Relaxed structures: Si20C19Br

A second Br atom was put on C sites at different distances from the first, in Br-doped SiC. All runs used one cell of 40 atoms, in which the atoms and the lattice relaxed.

Si20C19Br (P3m1), spin-polarized, relaxed in r2SCAN (VASP):
{"group": "P3m1", "cell": {"a": 6.23, "c": 12.792}, "sites": [["Br", "1a", 0, 0, 0.9486], ["C", "1b", "1/3", "2/3", 0.353], ["C", "1b", "1/3", "2/3", 0.7502], ["C", "1c", "2/3", "1/3", 0.1505], ["C", "1c", "2/3", "1/3", 0.5473], ["C", "3d", 0.1663, 0.3326, 0.1571], ["C", "3d", 0.168, 0.3359, 0.5493], ["C", "3d", 0.3336, 0.1668, 0.3514], ["C", "3d", 0.3432, 0.1716, 0.7468], ["C", "3d", 0.5047, 0.0094, 0.9479], ["Si", "1a", 0, 0, 0.7491], ["Si", "1b", "1/3", "2/3", 0.2065], ["Si", "1b", "1/3", "2/3", 0.5988], ["Si", "1c", "2/3", "1/3", 0.0004], ["Si", "1c", "2/3", "1/3", 0.4007], ["Si", "3d", 0.1671, 0.3343, 0.4012], ["Si", "3d", 0.2082, 0.4164, 0.0159], ["Si", "3d", 0.3331, 0.1666, 0.597], ["Si", "3d", 0.3337, 0.1668, 0.2032], ["Si", "3d", 0.5005, 0.001, 0.7987]]}

Si20C19Br (P3m1), spin-polarized, relaxed in PBEsol (VASP) (doubtful):
{"group": "P3m1", "cell": {"a": 6.235, "c": 12.781}, "sites": [["Br", "1a", 0, 0, 0.9482], ["C", "1b", "1/3", "2/3", 0.3534], ["C", "1b", "1/3", "2/3", 0.75], ["C", "1c", "2/3", "1/3", 0.1505], ["C", "1c", "2/3", "1/3", 0.5474], ["C", "3d", 0.1661, 0.3322, 0.1569], ["C", "3d", 0.1674, 0.3348, 0.55], ["C", "3d", 0.3334, 0.1667, 0.3514], ["C", "3d", 0.3416, 0.1708, 0.7461], ["C", "3d", 0.5048, 0.0095, 0.9474], ["Si", "1a", 0, 0, 0.7567], ["Si", "1b", "1/3", "2/3", 0.2064], ["Si", "1b", "1/3", "2/3", 0.5994], ["Si", "1c", "2/3", "1/3", 0.0006], ["Si", "1c", "2/3", "1/3", 0.3998], ["Si", "3d", 0.167, 0.3339, 0.4012], ["Si", "3d", 0.2078, 0.4155, 0.0156], ["Si", "3d", 0.3344, 0.1672, 0.2026], ["Si", "3d", 0.3349, 0.1674, 0.5966], ["Si", "3d", 0.5001, 0.0002, 0.7983]]}

Si10C9Br (Cm), close pair, relaxed in r2SCAN (VASP):
{"group": "Cm", "cell": {"a": 10.587, "b": 6.17, "c": 15.777, "beta": 90.88}, "sites": [["Br", "2a", 0.2919, 0.5, 0.1361], ["Br", "2a", 0.4065, 0, 0.1409], ["C", "2a", 0.0002, 0, 0.7954], ["C", "2a", 0.0009, 0.5, 0.795], ["C", "2a", 0.1573, 0.5, 0.3166], ["C", "2a", 0.1626, 0, 0.3091], ["C", "2a", 0.1658, 0.5, 0.635], ["C", "2a", 0.1659, 0, 0.6351], ["C", "2a", 0.4933, 0, 0.4748], ["C", "2a", 0.4956, 0.5, 0.4742], ["C", "4b", 0.0925, 0.2487, 0.9512], ["C", "4b", 0.2444, 0.2502, 0.4751], ["C", "4b", 0.2531, 0.2494, 0.7939], ["C", "4b", 0.4077, 0.2538, 0.316], ["C", "4b", 0.4163, 0.2503, 0.6345], ["Si", "2a", 0.0142, 0, 0.9177], ["Si", "2a", 0.0259, 0.5, 0.9149], ["Si", "2a", 0.159, 0.5, 0.4375], ["Si", "2a", 0.1614, 0, 0.4352], ["Si", "2a", 0.1673, 0, 0.7566], ["Si", "2a", 0.1688, 0.5, 0.7568], ["Si", "2a", 0.3218, 0.5, 0.2761], ["Si", "2a", 0.3328, 0, 0.275], ["Si", "2a", 0.4976, 0, 0.5961], ["Si", "2a", 0.4985, 0.5, 0.5958], ["Si", "4b", 0.0759, 0.2512, 0.2819], ["Si", "4b", 0.248, 0.2497, 0.5965], ["Si", "4b", 0.2559, 0.2307, 0.9159], ["Si", "4b", 0.4105, 0.2514, 0.4368], ["Si", "4b", 0.4187, 0.2505, 0.7558]]}

Si10C9Br (Cm), close pair, relaxed in PBEsol (VASP):
{"group": "Cm", "cell": {"a": 10.584, "b": 6.169, "c": 15.612, "beta": 91.25}, "sites": [["Br", "2a", 0.2885, 0.5, 0.1314], ["Br", "2a", 0.4119, 0, 0.1382], ["C", "2a", 0.0021, 0, 0.798], ["C", "2a", 0.0024, 0.5, 0.7974], ["C", "2a", 0.1544, 0.5, 0.3138], ["C", "2a", 0.1591, 0, 0.305], ["C", "2a", 0.1661, 0.5, 0.6358], ["C", "2a", 0.1663, 0, 0.6362], ["C", "2a", 0.492, 0, 0.4738], ["C", "2a", 0.4946, 0.5, 0.4731], ["C", "4b", 0.0966, 0.2493, 0.9553], ["C", "4b", 0.243, 0.2499, 0.474], ["C", "4b", 0.2551, 0.2497, 0.7965], ["C", "4b", 0.4048, 0.2539, 0.3135], ["C", "4b", 0.4166, 0.2505, 0.635], ["Si", "2a", 0.0184, 0, 0.9211], ["Si", "2a", 0.0252, 0.5, 0.919], ["Si", "2a", 0.1574, 0.5, 0.4359], ["Si", "2a", 0.1597, 0, 0.4328], ["Si", "2a", 0.169, 0, 0.7589], ["Si", "2a", 0.1699, 0.5, 0.7588], ["Si", "2a", 0.3187, 0.5, 0.2733], ["Si", "2a", 0.3295, 0, 0.2724], ["Si", "2a", 0.4976, 0, 0.5962], ["Si", "2a", 0.4987, 0.5, 0.5959], ["Si", "4b", 0.0721, 0.2524, 0.2777], ["Si", "4b", 0.2479, 0.2496, 0.5966], ["Si", "4b", 0.2607, 0.2382, 0.9195], ["Si", "4b", 0.409, 0.2514, 0.4354], ["Si", "4b", 0.4202, 0.2504, 0.7574]]}

Si10C9Br (P3m1), middle pair, relaxed in r2SCAN (VASP):
{"group": "P3m1", "cell": {"a": 6.31, "c": 13.049}, "sites": [["Br", "1b", "1/3", "2/3", 0.9483], ["Br", "1c", "2/3", "1/3", 0.7498], ["C", "1a", 0, 0, 0.1544], ["C", "1a", 0, 0, 0.5465], ["C", "1c", "2/3", "1/3", 0.3504], ["C", "3d", 0.0017, 0.5009, 0.1592], ["C", "3d", 0.1649, 0.3299, 0.7447], ["C", "3d", 0.166, 0.332, 0.3496], ["C", "3d", 0.3239, 0.162, 0.9568], ["C", "3d", 0.5003, 0.0006, 0.5419], ["Si", "1a", 0, 0, 0.0082], ["Si", "1a", 0, 0, 0.4016], ["Si", "1b", "1/3", "2/3", 0.7331], ["Si", "1c", "2/3", "1/3", 0.2053], ["Si", "1c", "2/3", "1/3", 0.5602], ["Si", "3d", 0.003, 0.5015, 0.396], ["Si", "3d", 0.1664, 0.3329, 0.204], ["Si", "3d", 0.1698, 0.3397, 0.596], ["Si", "3d", 0.2458, 0.1229, 0.8157], ["Si", "3d", 0.5409, 0.0819, 0.0204]]}

Si10C9Br (P3m1), middle pair, relaxed in PBEsol (VASP):
{"group": "P3m1", "cell": {"a": 6.311, "c": 13.05}, "sites": [["Br", "1b", "1/3", "2/3", 0.9465], ["Br", "1c", "2/3", "1/3", 0.7496], ["C", "1a", 0, 0, 0.1546], ["C", "1a", 0, 0, 0.5462], ["C", "1c", "2/3", "1/3", 0.3509], ["C", "3d", 0.0008, 0.5004, 0.5424], ["C", "3d", 0.0021, 0.501, 0.1595], ["C", "3d", 0.1648, 0.3297, 0.7442], ["C", "3d", 0.1659, 0.3318, 0.3498], ["C", "3d", 0.3241, 0.162, 0.9567], ["Si", "1a", 0, 0, 0.0083], ["Si", "1a", 0, 0, 0.4014], ["Si", "1b", "1/3", "2/3", 0.734], ["Si", "1c", "2/3", "1/3", 0.2054], ["Si", "1c", "2/3", "1/3", 0.5594], ["Si", "3d", 0.0032, 0.5016, 0.3962], ["Si", "3d", 0.1664, 0.3328, 0.2042], ["Si", "3d", 0.169, 0.338, 0.5958], ["Si", "3d", 0.247, 0.1235, 0.8157], ["Si", "3d", 0.5402, 0.0805, 0.0205]]}

Si10C9Br (Cm), far pair, relaxed in r2SCAN (VASP):
{"group": "Cm", "cell": {"a": 10.902, "b": 6.318, "c": 12.979, "beta": 90.18}, "sites": [["Br", "2a", 0.0022, 0, 0.5459], ["Br", "2a", 0.1657, 0, 0.9501], ["C", "2a", 0.0006, 0, 0.158], ["C", "2a", 0.1612, 0.5, 0.9531], ["C", "2a", 0.3308, 0.5, 0.3462], ["C", "2a", 0.3337, 0, 0.3489], ["C", "2a", 0.3339, 0.5, 0.7581], ["C", "2a", 0.341, 0, 0.7497], ["C", "2a", 0.4951, 0, 0.545], ["C", "2a", 0.4991, 0, 0.1492], ["C", "4b", 0.0815, 0.2578, 0.7545], ["C", "4b", 0.0845, 0.2542, 0.3463], ["C", "4b", 0.2499, 0.2482, 0.1555], ["C", "4b", 0.2544, 0.2492, 0.544], ["C", "4b", 0.4183, 0.2432, 0.9504], ["Si", "2a", 0.1657, 0.5, 0.8067], ["Si", "2a", 0.1676, 0, 0.7388], ["Si", "2a", 0.2897, 0.5, 0.6159], ["Si", "2a", 0.3267, 0, 0.6004], ["Si", "2a", 0.3306, 0.5, 0.2002], ["Si", "2a", 0.3334, 0, 0.2015], ["Si", "2a", 0.4584, 0.5, 0.0165], ["Si", "2a", 0.4985, 0, 0.0012], ["Si", "2a", 0.499, 0, 0.3999], ["Si", "2a", 0.4993, 0.5, 0.3675], ["Si", "4b", 0.0844, 0.2543, 0.1986], ["Si", "4b", 0.1045, 0.3134, 0.6128], ["Si", "4b", 0.2518, 0.2499, 0.3988], ["Si", "4b", 0.2702, 0.3106, 0.0161], ["Si", "4b", 0.4177, 0.2468, 0.802]]}

Si10C9Br (Cm), far pair, relaxed in PBEsol (VASP):
{"group": "Cm", "cell": {"a": 10.911, "b": 6.322, "c": 12.962, "beta": 90.28}, "sites": [["Br", "2a", 0.0026, 0, 0.5462], ["Br", "2a", 0.165, 0, 0.9488], ["C", "2a", 0.0003, 0, 0.1589], ["C", "2a", 0.1606, 0.5, 0.9531], ["C", "2a", 0.3302, 0.5, 0.347], ["C", "2a", 0.3337, 0, 0.3491], ["C", "2a", 0.3338, 0.5, 0.7585], ["C", "2a", 0.3401, 0, 0.7482], ["C", "2a", 0.4963, 0, 0.5442], ["C", "2a", 0.4987, 0, 0.1494], ["C", "4b", 0.0812, 0.2577, 0.7542], ["C", "4b", 0.0848, 0.2547, 0.3464], ["C", "4b", 0.2497, 0.2478, 0.1556], ["C", "4b", 0.2549, 0.2476, 0.5451], ["C", "4b", 0.4178, 0.243, 0.9501], ["Si", "2a", 0.1656, 0.5, 0.8069], ["Si", "2a", 0.167, 0, 0.7421], ["Si", "2a", 0.2911, 0.5, 0.6162], ["Si", "2a", 0.33, 0.5, 0.2006], ["Si", "2a", 0.3312, 0, 0.599], ["Si", "2a", 0.3335, 0, 0.2015], ["Si", "2a", 0.4584, 0.5, 0.0168], ["Si", "2a", 0.498, 0, 0.0015], ["Si", "2a", 0.4993, 0.5, 0.3651], ["Si", "2a", 0.4995, 0, 0.3988], ["Si", "4b", 0.0842, 0.255, 0.1984], ["Si", "4b", 0.1047, 0.3128, 0.6125], ["Si", "4b", 0.2517, 0.2498, 0.3989], ["Si", "4b", 0.2695, 0.3094, 0.016], ["Si", "4b", 0.4172, 0.247, 0.8021]]}
